Relaxed structures: AgBiOTe

Shear strain was applied to AgBiOTe between [100] and [001]. The strain is the decrease of the right angle between them, in hundredths of a radian. Indices refer to the conventional cell of the ordered crystal (P4/nmm). Only the atoms relaxed in the strained cells.

AgBiOTe (P4/nmm), +1.12% shear strain between [100] and [001], relaxed in PBEsol (Quantum ESPRESSO):
{"group": "P2_1/m", "cell": {"a": 4.065, "b": 4.065, "c": 9.96, "beta": 90.64}, "sites": [["Ag", "2e", 0.2485, 0.25, 0.5], ["Bi", "2e", 0.2464, 0.75, 0.8788], ["O", "2e", 0.249, 0.25, 0], ["Te", "2e", 0.2502, 0.75, 0.2972]]}

AgBiOTe (P4/nmm), +2.25% shear strain between [100] and [001], relaxed in PBEsol (Quantum ESPRESSO):
{"group": "P2_1/m", "cell": {"a": 4.066, "b": 4.065, "c": 9.961, "beta": 91.29}, "sites": [["Ag", "2e", 0.2469, 0.25, 0.4998], ["Bi", "2e", 0.2429, 0.75, 0.8789], ["O", "2e", 0.2481, 0.25, 0.0001], ["Te", "2e", 0.2503, 0.75, 0.2972]]}

AgBiOTe (P4/nmm), +3.38% shear strain between [100] and [001], relaxed in PBEsol (Quantum ESPRESSO):
{"group": "P2_1/m", "cell": {"a": 4.066, "b": 4.065, "c": 9.962, "beta": 91.94}, "sites": [["Ag", "2e", 0.2453, 0.25, 0.4996], ["Bi", "2e", 0.2394, 0.75, 0.8789], ["O", "2e", 0.2471, 0.25, 0.0003], ["Te", "2e", 0.2504, 0.75, 0.2973]]}
